Crystal record: Al4N3P (Pmm2)

Al4N3P was built from In4N3As (Pmm2; itself made from InN by substitution) by replacing In by Al, then replacing As by P.

Our DFT code relaxed the cell in r2SCAN, with our DFT code's soft PAW datasets, plane waves to 500 eV, Gaussian smearing of 0.1 eV. A copy was also relaxed with the hybrid HSEsol (our DFT code) and PBEsol (our DFT code).

Computing times, on virtual CPUs of a shared AMD EPYC server
Method | k-points | One run
r2SCAN (our DFT code) | 13×6×9 | 57 s on 1 CPU
r2SCAN (VASP) | 13×6×9 | not given
PBEsol (our DFT code) | 13×6×9 | 45 s on 1 CPU
SCAN (VASP) | 13×6×9 | not given
HSEsol (our DFT code) | 11×5×7 | 69 s on 2 CPUs
HSE06 (our DFT code) | 11×5×7 | 70 s on 2 CPUs
One run is the wall time to compute the 8-atom cell from scratch, at fixed geometry with those k-points, plus any analysis of its bands, orbitals and charges, which differs between methods.

The formation energy's elemental references include orthorhombic P. The hardness isn't simulated, but is estimated as 0.151 times the shear modulus, by Teter's empirical rule. In tests on known covalent crystals, that was typically within 20% of the measured hardness, and at times 50% off. It leaves out the hardening of real samples by alloying, dopants and other defects. HSEsol tends to make a metal's bands too wide and its moments too large, so a GGA is often nearer to measurement. HSEsol is HSE06's screened hybrid on PBEsol in place of PBE.

data_Al4N3P
_symmetry_space_group_name_H-M 'Pmm2'
_symmetry_Int_Tables_number 25
_cell_length_a 3.266
_cell_length_b 6.691
_cell_length_c 4.536
_cell_angle_alpha 90
_cell_angle_beta 90
_cell_angle_gamma 90
loop_
_atom_site_label
_atom_site_fract_x
_atom_site_fract_y
_atom_site_fract_z
N1 0.5 0 0.7442
N2 0 0.2263 0.2478
P1 0.5 0.5 0.7457
Al1 0 0 0.9787
Al2 0.5 0.2146 0.4736
Al3 0 0.5 0.0886

Formation energy (eV/atom): r2SCAN gives −1.180, PBEsol gives −1.050
Volume per atom (Å³): r2SCAN gives 12.39, HSEsol gives 12.19, PBEsol gives 12.36
Bulk modulus (GPa): HSEsol gives 167, PBEsol gives 153
Vickers hardness estimate (GPa): HSEsol gives 14.3, PBEsol gives 12.1

It has no band gap in r2SCAN, and the states at the Fermi level are mainly P p. It has none in HSEsol either. RPA@r2SCAN in the program VASP has no result, as it didn't converge within the allowed steps.

At 0 K, r2SCAN finds no imaginary vibration at the zone centre.